VCoCu (I4mm)

The starting structure is that of VNi2 (Immm), with Ni replaced by equal parts of Co and Cu in one ordered arrangement.

Method
Structure relaxed by PBE in the program GPAW. Relaxed separately: the machine-learned potential MACE-MPA-0.

Computing times, on virtual CPUs of a shared server
Method | k-points | One run
PBE (GPAW) | 13×13×13 | 3.5 min on 8 CPUs
MACE-MPA-0 | n/a | under 1 s on 1 CPU
One run is the wall time to compute the 3-atom cell from scratch, at fixed geometry with those k-points, plus any analysis of its bands, orbitals and charges, which differs between methods.

The density of states is a broadened average over interpolated bands, and can be 20% or more from the value at the Fermi level itself. The orbitals' densities at the program's own Fermi level add up to more than the PBE density of states. Two such values in three are over 10% too low, and some by half. The Fermi velocity is from interpolated bands, which at times puts it 10 to 20% too low. Bulk VCoCu was computed with parallel spins. At its relaxed geometry under PBE, one antiparallel start ends within 15 meV per magnetic atom, so the true order is left open.

Structure
The crystal is tetragonal (I4mm). Its primitive cell in POSCAR format:
VCoCu
1.0
-3.0105 0 0
0 3.0105 0
1.5053 -1.5053 -3.9766
V Co Cu
1 1 1
Direct
0.008 0.008 0.0161
0.6604 0.6604 0.3207
0.3316 0.3316 0.6632

Stability
At 0 K, MACE-MPA-0 finds no imaginary vibration in a supercell of 24 atoms.

Properties
Property | PBE | MACE-MPA-0
Formation energy (eV/atom) | −0.002 | −0.009
Spin moment per atom (μB) | 0.32 | n/a
Volume per atom (Å³) | 12.01 | 11.99
Bulk modulus (GPa) | n/a | 164
Density of states at E_F (states/eV per atom) | 0.61 | n/a
Mean Fermi velocity (10⁵ m/s) | 1.2 | n/a

It has no band gap in PBE, and the states at the Fermi level are mainly V d and Co d. In Quantum ESPRESSO, PBE gives a density of states at E_F of 0.71 states/eV per atom. Local-orbital LDA in the program SIESTA disagrees on the density of states at E_F, giving 1.16 states/eV per atom.